Orthorhombic CuZn7O8 from first principles

CuZn7O8 was built from MgZn7O8 (Amm2; itself made from ZnO by substitution) by replacing Mg by Cu.

We optimised the atoms and lattice with plane-wave PBEsol, keeping the symmetry. For comparison we relaxed it with the machine-learned potential MACE-MPA-0 and r2SCAN.

Computing times, on virtual CPUs of a shared Intel Xeon (Granite Rapids) server
Method | k-points | One run
PBEsol | 11×5×5 | 2.4 min on 6 CPUs
r2SCAN | 11×5×5 | 1.8 min on 8 CPUs
MACE-MPA-0 | n/a | under 1 s on 1 CPU
One run is the wall time to compute the 16-atom cell from scratch, at fixed geometry with those k-points, plus any analysis of its bands, orbitals and charges, which differs between methods.

PBEsol often misses the gap of magnetic compounds like this one. The spins were started parallel, and another order may lie lower.

The crystal is orthorhombic (Amm2). Its primitive cell in fractional coordinates:
a, b, c = 3.213, 7.868, 7.868 Å; α, β, γ = 109.73°, 90°, 90°
O 0.5 0.1226 0.8735
O 0 0.2497 0.2497
O 0.5 0.3754 0.6262
O 0 0.4983 0.0012
O 0.5 0.6262 0.3754
O 0 0.7483 0.7483
O 0.5 0.8735 0.1226
O 0 0.0012 0.4983
Cu 0.5 0.6309 0.6309
Zn 0 0.9991 0.7469
Zn 0.5 0.1247 0.1247
Zn 0 0.2535 0.5013
Zn 0.5 0.374 0.8745
Zn 0 0.5013 0.2535
Zn 0 0.7469 0.9991
Zn 0.5 0.8745 0.374

Formation energy (eV/atom): PBEsol gives −1.309, MACE-MPA-0 gives −1.426, r2SCAN gives −1.468
Spin moment per atom (μB): PBEsol gives 0.06, r2SCAN gives 0.06
Volume per atom (Å³): PBEsol gives 11.70, MACE-MPA-0 gives 12.40, r2SCAN gives 11.70
Bulk modulus (GPa): MACE-MPA-0 gives 125

It has no band gap in PBEsol, and the states at the Fermi level are mainly Cu d and O p.

At 0 K, MACE-MPA-0 finds no imaginary vibration in a supercell of 64 atoms.